Relaxed structures: Ta3Al

Superlattices of Ta3Al and Ta3Ga were built with (001) interfaces. Each has n planes of Al and then n of Ga, and n was varied. Indices refer to the conventional cell of the ordered crystal (Cmcm). Each stands free: its atoms and lattice relaxed, so the two kinds of layer share one in-plane lattice. The two pure crystals are given unstrained, in the same structure.

Ta3Al (Cmcm), relaxed in r2SCAN (VASP):
{"group": "Cmcm", "cell": {"a": 6.22, "b": 9.57, "c": 4.67}, "sites": [["Al", "4c", 0, 0.342, 0.25], ["Ta", "4c", 0, 0.134, 0.75], ["Ta", "8g", 0.2388, 0.3926, 0.75]]}

Ta3Al (Cmcm), relaxed in PBEsol (GPAW):
{"group": "Cmcm", "cell": {"a": 6.172, "b": 9.505, "c": 4.658}, "sites": [["Al", "4c", 0, 0.3428, 0.25], ["Ta", "4c", 0, 0.1338, 0.75], ["Ta", "8g", 0.2391, 0.3931, 0.75]]}

Ta3Al (Cmcm), relaxed in optB86b-vdW (VASP):
{"group": "Cmcm", "cell": {"a": 6.196, "b": 9.552, "c": 4.677}, "sites": [["Al", "4c", 0, 0.3427, 0.25], ["Ta", "4c", 0, 0.1339, 0.75], ["Ta", "8g", 0.239, 0.3931, 0.75]]}

Ta3Al (Cmcm), relaxed in rSCAN (VASP):
{"group": "Cmcm", "cell": {"a": 6.213, "b": 9.568, "c": 4.667}, "sites": [["Al", "4c", 0, 0.342, 0.25], ["Ta", "4c", 0, 0.1339, 0.75], ["Ta", "8g", 0.2389, 0.3926, 0.75]]}

Ta6AlGa (Amm2), 1 + 1 superlattice, relaxed in PBEsol (GPAW):
{"group": "Amm2", "cell": {"a": 4.652, "b": 6.165, "c": 9.473}, "sites": [["Al", "2b", 0.5, 0, 0.3426], ["Ga", "2a", 0, 0, 0.6565], ["Ta", "2a", 0, 0, 0.1338], ["Ta", "2b", 0.5, 0, 0.8671], ["Ta", "4d", 0, 0.2393, 0.3927], ["Ta", "4e", 0.5, 0.2388, 0.6072]]}

Ta6AlGa (Amm2), 1 + 1 superlattice, relaxed in optB86b-vdW (VASP):
{"group": "Amm2", "cell": {"a": 4.67, "b": 6.188, "c": 9.516}, "sites": [["Al", "2b", 0.5, 0, 0.3425], ["Ga", "2a", 0, 0, 0.6566], ["Ta", "2a", 0, 0, 0.1338], ["Ta", "2b", 0.5, 0, 0.8671], ["Ta", "4d", 0, 0.2393, 0.3927], ["Ta", "4e", 0.5, 0.2385, 0.6073]]}

Ta6AlGa (Amm2), 1 + 1 superlattice, relaxed in rSCAN (VASP):
{"group": "Amm2", "cell": {"a": 4.661, "b": 6.204, "c": 9.532}, "sites": [["Al", "2b", 0.5, 0, 0.3422], ["Ga", "2a", 0, 0, 0.656], ["Ta", "2a", 0, 0, 0.134], ["Ta", "2b", 0.5, 0, 0.8675], ["Ta", "4d", 0, 0.2396, 0.392], ["Ta", "4e", 0.5, 0.2385, 0.6081]]}

Ta6AlGa (C2/m), 2 + 2 superlattice, relaxed in PBEsol (GPAW):
{"group": "C2/m", "cell": {"a": 9.47, "b": 6.166, "c": 9.305, "beta": 90.02}, "sites": [["Al", "4i", 0.1568, 0.5, 0.1245], ["Ga", "4i", 0.1572, 0.5, 0.6252], ["Ta", "4i", 0.1331, 0, 0.625], ["Ta", "4i", 0.1334, 0, 0.1249], ["Ta", "8j", 0.107, 0.2602, 0.8744], ["Ta", "8j", 0.1075, 0.262, 0.3754]]}

Ta3Ga (Cmcm), relaxed in PBEsol (GPAW):
{"group": "Cmcm", "cell": {"a": 6.16, "b": 9.44, "c": 4.645}, "sites": [["Ga", "4c", 0, 0.3437, 0.25], ["Ta", "4c", 0, 0.1328, 0.75], ["Ta", "8g", 0.2392, 0.3924, 0.75]]}

Ta3Ga (Cmcm), relaxed in optB86b-vdW (VASP):
{"group": "Cmcm", "cell": {"a": 6.182, "b": 9.477, "c": 4.661}, "sites": [["Ga", "4c", 0, 0.3436, 0.25], ["Ta", "4c", 0, 0.1328, 0.75], ["Ta", "8g", 0.239, 0.3923, 0.75]]}
